Pb2Cd3SeTe4 (Immm)

The starting structure is that of CdTe (Fm-3m), with 2/5 of the Cd replaced by Pb and 1/5 of the Te replaced by Se in one ordered arrangement.

Method
Structure relaxed by r2SCAN in the program VASP. Relaxed separately: PBEsol (VASP) and the machine-learned potential SevenNet-0.

Computing times, on virtual CPUs of a shared Intel Xeon server
Method | k-points | One run
r2SCAN (VASP) | 8×8×8 | not given
r2SCAN (GPAW) | 8×8×8 | 49 min on 8 CPUs
PBEsol (VASP) | 8×8×8 | not given
HSE06 (VASP) | 8×8×8 | not given
SevenNet-0 | n/a | under 1 s on 1 CPU
One run is the wall time to compute the 10-atom cell from scratch, at fixed geometry with those k-points, plus any analysis of its bands, orbitals and charges, which differs between methods. HSE06 (VASP) takes its exact exchange from every second k-point along each axis.

A machine-learned potential finds that this structure, once disturbed, distorts and gains at least 38 meV per atom. The density of states is a broadened average over interpolated bands, and can be 20% or more from the value at the Fermi level itself.

Structure
The crystal is orthorhombic (Immm). Its primitive cell in POSCAR format:
Pb2Cd3SeTe4
1.0
-4.3532 0 0
0 6.3063 0
2.1766 -3.1531 -10.8612
Se Cd Te Pb
1 3 4 2
Direct
0 0.5 0
0 0 0
0.7999 0.7999 0.5998
0.2001 0.2001 0.4002
0.4023 0.9023 0.8047
0.7939 0.2939 0.5877
0.2061 0.7061 0.4123
0.5977 0.0977 0.1953
0.5958 0.5958 0.1915
0.4042 0.4042 0.8085

Properties
Formation energy (eV/atom): r2SCAN gives −0.459, PBEsol gives −0.319, SevenNet-0 gives −0.390
Volume per atom (Å³): r2SCAN gives 29.82, PBEsol gives 28.60, SevenNet-0 gives 30.53
Density of states at E_F (states/eV per atom): r2SCAN gives 0.18, PBEsol gives 0.24

It has no band gap in r2SCAN. It has none in HSE06 either.

Stability
At 0 K, SevenNet-0 finds it unstable, with imaginary vibration at the zone centre (down to 46i cm⁻¹).